Crystal record: Sc4Pt5Ni2Ge2 (Pbam)

The starting structure is that of Sc4Pt7Si2 (Pbam), with the Pt on one of its sites replaced by Ni, and Si replaced by Ge.

VASP relaxed the atoms and the lattice in PBE, with PBE PAW potentials (Sc_sv, Ni_pv, Ge_d, Pt), a 520 eV cutoff, Gaussian smearing of 0.1 eV and 4×2×7 k-points along the computed cell's own vectors. The spins are collinear and spin–orbit coupling is left out, so no moment has an orbital part. An atom's moment is the part within a sphere round it, so the atoms' moments needn't add up to the cell's.

Computing times, on virtual CPUs of a shared server
Method | k-points | Work | Runs | Total CPU time
PBE (VASP) | 4×2×7 | 1 cell of 26 atoms, relaxed | 4 | 9.7 h
A total includes any relaxation, mostly from another method's geometry, and further runs for band edges, spin states, other properties or references, whose cells and meshes can differ.

The PBE formation energy is against the pure elements, each relaxed by the same method, and has no fitted corrections. In a test on known compounds, such values lay typically 0.05 eV per atom from measured enthalpies, and over 0.18 in one case of ten. It doesn't show whether the crystal is stable against other compounds.

The crystal is orthorhombic (Pbam). Its 26-atom cell in fractional coordinates:
a, b, c = 6.379, 16.408, 4.049 Å; α, β, γ = 90°, 90°, 90°
Sc 0.2862 0.4613 0
Sc 0.7138 0.5387 0
Sc 0.7862 0.0387 0
Sc 0.2138 0.9613 0
Sc 0.5086 0.2927 0
Sc 0.4914 0.7073 0
Sc 0.0086 0.2073 0
Sc 0.9914 0.7927 0
Ni 0.5918 0.4255 0.5
Ni 0.4082 0.5745 0.5
Ni 0.0918 0.0745 0.5
Ni 0.9082 0.9255 0.5
Ge 0.8204 0.3071 0.5
Ge 0.1796 0.6929 0.5
Ge 0.3204 0.1929 0.5
Ge 0.6796 0.8071 0.5
Pt 0.8891 0.3875 0
Pt 0.1109 0.6125 0
Pt 0.3891 0.1125 0
Pt 0.6109 0.8875 0
Pt 0.5 0 0.5
Pt 0 0.5 0.5
Pt 0.2154 0.3418 0.5
Pt 0.7846 0.6582 0.5
Pt 0.7154 0.1582 0.5
Pt 0.2846 0.8418 0.5

Spin moments in μB, in the same order of atoms:
PBE: 0.00 0.00 0.00 0.00 0.00 0.00 0.00 0.00 0.00 0.00 0.00 0.00 0.00 0.00 0.00 0.00 0.00 0.00 0.00 0.00 0.00 0.00 0.00 0.00 0.00 0.00

Property | Method and value
Net spin moment of the 26-atom cell | PBE gives 0.00 μB
Formation energy | PBE gives −0.887 eV/atom
Volume | PBE gives 16.30 Å³ per atom

In PBE the state given has no atom with a moment of 0.1 μB or more, and no gap or one of under 0.1 eV. Its spins started with sizes of 1.5 μB on Ni. The crystal was first relaxed from a start with parallel spins, and two other patterns of signs were then tried at that geometry. Both ended with much the same moments as the first. An order that wasn't tried may lie lower. The relaxation kept the symmetry of the atoms and their starting spins. Any distortions of under 0.02 Å were then averaged out.